Relaxed structures: ScAuZnIn

In ScAuZnIn, every Sc atom was replaced by Ti, Y or Hf. Each began in the structure of ScAuZnIn, and the atoms and the lattice relaxed within its symmetry.

ScAuZnIn (F-43m), relaxed in LDA (GPAW):
{"group": "F-43m", "cell": {"a": 6.54}, "sites": [["Au", "4c", 0.25, 0.25, 0.25], ["In", "4b", 0, 0, 0.5], ["Sc", "4a", 0, 0, 0], ["Zn", "4d", 0.25, 0.25, 0.75]]}

ScAuZnIn (F-43m), relaxed in r2SCAN+rVV10 (VASP):
{"group": "F-43m", "cell": {"a": 6.647}, "sites": [["Au", "4c", 0.25, 0.25, 0.25], ["In", "4b", 0, 0, 0.5], ["Sc", "4a", 0, 0, 0], ["Zn", "4d", 0.25, 0.25, 0.75]]}

ScAuZnIn (F-43m), relaxed in SCAN+rVV10 (VASP):
{"group": "F-43m", "cell": {"a": 6.603}, "sites": [["Au", "4c", 0.25, 0.25, 0.25], ["In", "4b", 0, 0, 0.5], ["Sc", "4a", 0, 0, 0], ["Zn", "4d", 0.25, 0.25, 0.75]]}

TiAuZnIn (F-43m), unstable to distortion according to a learned potential, relaxed in PBEsol (our DFT code):
{"group": "F-43m", "cell": {"a": 6.492}, "sites": [["Au", "4c", 0.25, 0.25, 0.25], ["In", "4b", 0, 0, 0.5], ["Ti", "4a", 0, 0, 0], ["Zn", "4d", 0.25, 0.25, 0.75]]}

TiAuZnIn (F-43m), unstable to distortion according to a learned potential, relaxed in LDA (GPAW):
{"group": "F-43m", "cell": {"a": 6.422}, "sites": [["Au", "4c", 0.25, 0.25, 0.25], ["In", "4b", 0, 0, 0.5], ["Ti", "4a", 0, 0, 0], ["Zn", "4d", 0.25, 0.25, 0.75]]}

TiAuZnIn (F-43m), unstable to distortion according to a learned potential, relaxed in r2SCAN+rVV10 (VASP):
{"group": "F-43m", "cell": {"a": 6.514}, "sites": [["Au", "4c", 0.25, 0.25, 0.25], ["In", "4b", 0, 0, 0.5], ["Ti", "4a", 0, 0, 0], ["Zn", "4d", 0.25, 0.25, 0.75]]}

TiAuZnIn (F-43m), unstable to distortion according to a learned potential, relaxed in SCAN+rVV10 (VASP):
{"group": "F-43m", "cell": {"a": 6.465}, "sites": [["Au", "4c", 0.25, 0.25, 0.25], ["In", "4b", 0, 0, 0.5], ["Ti", "4a", 0, 0, 0], ["Zn", "4d", 0.25, 0.25, 0.75]]}

YAuZnIn (F-43m), relaxed in PBEsol (our DFT code):
{"group": "F-43m", "cell": {"a": 6.823}, "sites": [["Au", "4c", 0.25, 0.25, 0.25], ["In", "4b", 0, 0, 0.5], ["Y", "4a", 0, 0, 0], ["Zn", "4d", 0.25, 0.25, 0.75]]}

YAuZnIn (F-43m), relaxed in LDA (GPAW):
{"group": "F-43m", "cell": {"a": 6.743}, "sites": [["Au", "4c", 0.25, 0.25, 0.25], ["In", "4b", 0, 0, 0.5], ["Y", "4a", 0, 0, 0], ["Zn", "4d", 0.25, 0.25, 0.75]]}

YAuZnIn (F-43m), relaxed in r2SCAN+rVV10 (VASP):
{"group": "F-43m", "cell": {"a": 6.858}, "sites": [["Au", "4c", 0.25, 0.25, 0.25], ["In", "4b", 0, 0, 0.5], ["Y", "4a", 0, 0, 0], ["Zn", "4d", 0.25, 0.25, 0.75]]}

YAuZnIn (F-43m), relaxed in SCAN+rVV10 (VASP):
{"group": "F-43m", "cell": {"a": 6.815}, "sites": [["Au", "4c", 0.25, 0.25, 0.25], ["In", "4b", 0, 0, 0.5], ["Y", "4a", 0, 0, 0], ["Zn", "4d", 0.25, 0.25, 0.75]]}

HfAuZnIn (F-43m), relaxed in PBEsol (our DFT code):
{"group": "F-43m", "cell": {"a": 6.635}, "sites": [["Au", "4c", 0.25, 0.25, 0.25], ["Hf", "4a", 0, 0, 0], ["In", "4b", 0, 0, 0.5], ["Zn", "4d", 0.25, 0.25, 0.75]]}

HfAuZnIn (F-43m), relaxed in LDA (GPAW):
{"group": "F-43m", "cell": {"a": 6.566}, "sites": [["Au", "4c", 0.25, 0.25, 0.25], ["Hf", "4a", 0, 0, 0], ["In", "4b", 0, 0, 0.5], ["Zn", "4d", 0.25, 0.25, 0.75]]}

HfAuZnIn (F-43m), relaxed in r2SCAN+rVV10 (VASP):
{"group": "F-43m", "cell": {"a": 6.646}, "sites": [["Au", "4c", 0.25, 0.25, 0.25], ["Hf", "4a", 0, 0, 0], ["In", "4b", 0, 0, 0.5], ["Zn", "4d", 0.25, 0.25, 0.75]]}

HfAuZnIn (F-43m), relaxed in SCAN+rVV10 (VASP):
{"group": "F-43m", "cell": {"a": 6.598}, "sites": [["Au", "4c", 0.25, 0.25, 0.25], ["Hf", "4a", 0, 0, 0], ["In", "4b", 0, 0, 0.5], ["Zn", "4d", 0.25, 0.25, 0.75]]}

YAuZnIn (F-43m), held on the lattice of ScAuZnIn, relaxed in r2SCAN (our DFT code):
{"group": "F-43m", "cell": {"a": 6.666}, "sites": [["Au", "4c", 0.25, 0.25, 0.25], ["In", "4b", 0, 0, 0.5], ["Y", "4a", 0, 0, 0], ["Zn", "4d", 0.25, 0.25, 0.75]]}

YAuZnIn (F-43m), held on the lattice of ScAuZnIn, relaxed in PBEsol (our DFT code):
{"group": "F-43m", "cell": {"a": 6.618}, "sites": [["Au", "4c", 0.25, 0.25, 0.25], ["In", "4b", 0, 0, 0.5], ["Y", "4a", 0, 0, 0], ["Zn", "4d", 0.25, 0.25, 0.75]]}

YAuZnIn (F-43m), held on the lattice of ScAuZnIn, relaxed in LDA (GPAW):
{"group": "F-43m", "cell": {"a": 6.539}, "sites": [["Au", "4c", 0.25, 0.25, 0.25], ["In", "4b", 0, 0, 0.5], ["Y", "4a", 0, 0, 0], ["Zn", "4d", 0.25, 0.25, 0.75]]}

YAuZnIn (F-43m), held on the lattice of ScAuZnIn, relaxed in r2SCAN+rVV10 (VASP):
{"group": "F-43m", "cell": {"a": 6.647}, "sites": [["Au", "4c", 0.25, 0.25, 0.25], ["In", "4b", 0, 0, 0.5], ["Y", "4a", 0, 0, 0], ["Zn", "4d", 0.25, 0.25, 0.75]]}

YAuZnIn (F-43m), held on the lattice of ScAuZnIn, relaxed in SCAN+rVV10 (VASP):
{"group": "F-43m", "cell": {"a": 6.603}, "sites": [["Au", "4c", 0.25, 0.25, 0.25], ["In", "4b", 0, 0, 0.5], ["Y", "4a", 0, 0, 0], ["Zn", "4d", 0.25, 0.25, 0.75]]}
